OsRuSb4 (P2/m)

OsRuSb4 was built from OsRuAs4 (P2/m) by replacing As by Sb.

How was it computed?
The geometry is from r2SCAN (VASP, 450 eV cutoff) under symmetry constraints. Single-point runs followed with G0W0@HSE06 (VASP). Values from PBEsol (VASP) follow a separate relaxation.

Computing times, on virtual CPUs of a shared Intel Xeon server
Method | k-points | One run
r2SCAN (VASP) | 5×9×5 | not given
PBEsol (VASP) | 5×9×5 | not given
OFR2 (VASP) | 5×9×5 | not given
HSE06 (VASP) | 3×5×3 | not given
G0W0@HSE06 (VASP) | 2×4×2 | not given
evGW@r2SCAN (VASP) | 2×4×2 | not given
PBEsol+DMFT (w2dynamics) | 12×6×6 | 8.8 min on 8 CPUs
One run is the wall time to compute the 6-atom cell from scratch, at fixed geometry with those k-points, plus any analysis of its bands, orbitals and charges, which differs between methods. DMFT's k-points and times are for primitive cells, which can have fewer atoms, and one run covers its bands and all the iterations of its loop.

The G0W0@HSE06 gap is rough, as its basis and k-mesh aren't fully converged. Spin-orbit coupling is left out of the properties listed below, though the crystal holds Os and Sb.

What does the calculation predict?
Property | Method and value
Band gap (eV) | r2SCAN gives 0.26, G0W0@HSE06 gives 0.80, PBEsol gives 0.10
Formation energy (eV/atom) | r2SCAN gives −0.190, PBEsol gives −0.152
Volume per atom (Å³) | r2SCAN gives 21.59, PBEsol gives 21.15
Bulk modulus (GPa) | PBEsol gives 138
Shear modulus (GPa) | PBEsol gives 89
Debye temperature from elasticity (K) | PBEsol gives 354

evGW@r2SCAN tends to overestimate gaps. The self-consistent evGW@r2SCAN in the program VASP gives a band gap of 0.74 eV. GLLB-SC in the program GPAW has no result, as it needs a gap in the underlying bands, and they have none. Dynamical mean-field theory (PBEsol+DMFT in w2dynamics; U = 4.7 eV and J = 0.62 eV on Ru d; a static U of 2 eV on Sb p) describes the paramagnet at 600 K. Such results depend on U and J, and some true Mott insulators stay metals. The paramagnet is a semimetal, or has a gap too narrow to survive at this temperature. It has no large unscreened d moment.

What is known of its stability?
At 0 K, r2SCAN finds no imaginary vibration at the zone centre.

Where are the atoms?
Monoclinic, P2/m (No. 10), with a = 5.971 Å, b = 3.229 Å, c = 6.718 Å, β = 90.1°
Sb 2m (0.182, 0, 0.642), 2n (0.317, 1/2, 0.141)
Ru 1a (0, 0, 0)
Os 1h (1/2, 1/2, 1/2)